Relaxed structures: Sc3Fe4Ge2Si2

The amount of Er in Sc3Fe4Ge2Si2 was varied, by putting it in place of one Sc atom (13-fold site) in cells of 44 and 22 atoms. In each cell the atoms and the lattice relaxed.

Sc3Fe4Ge2Si2 (Immm), spin-polarized, not the ground state, relaxed in SOGGA (VASP):
{"group": "Immm", "cell": {"a": 3.817, "b": 6.551, "c": 12.627}, "sites": [["Fe", "8l", 0, 0.3107, 0.3176], ["Ge", "4h", 0, 0.1977, 0.5], ["Sc", "2a", 0, 0, 0], ["Sc", "4j", 0, 0.5, 0.1256], ["Si", "4i", 0, 0, 0.2218]]}

Sc3Fe4Ge2Si2 (Immm), spin-polarized, not the ground state, relaxed in HSE06 (our DFT code) (doubtful):
{"group": "Immm", "cell": {"a": 3.991, "b": 6.765, "c": 12.948}, "sites": [["Fe", "8l", 0, 0.1837, 0.1838], ["Ge", "4g", 0, 0.3034, 0], ["Sc", "2b", 0, 0.5, 0.5], ["Sc", "4i", 0, 0, 0.3765], ["Si", "4j", 0, 0.5, 0.275]]}

Er substituting for Sc (13-fold site) in Sc3Fe4Ge2Si2 (Immm), 16.7% Er, spin-polarized, not the ground state, relaxed in PBEsol (our DFT code):
22
Lattice="-1.9218 3.2841 -6.3773 1.9218 -3.2841 -6.3773 -3.8401 -6.5662 0" pbc="T T T"
Fe -1.927 -1.177 -10.511
Fe -1.921 -5.246 -10.353
Si -3.79 -6.571 -9.969
Si -1.919 -3.126 -9.206
Fe -3.735 -4.526 -8.698
Fe 0.108 -2.046 -8.703
Er -1.921 0.001 -8.016
Sc -1.919 -6.567 -7.949
Ge -0.024 -5.266 -6.371
Sc -1.918 -3.269 -6.388
Ge 0.026 -1.302 -6.371
Ge -3.814 -5.247 -6.337
Ge -3.868 -1.318 -6.337
Sc -1.919 -6.567 -4.756
Sc -1.921 0.001 -4.773
Fe 0.007 -2.106 -4.133
Fe -3.839 -4.603 -3.975
Si -1.97 -3.279 -3.591
Si -0.001 -0.157 -2.829
Fe -2.025 -5.323 -2.321
Fe -2.028 -1.237 -2.326
Sc -0.002 -0.014 -0.01
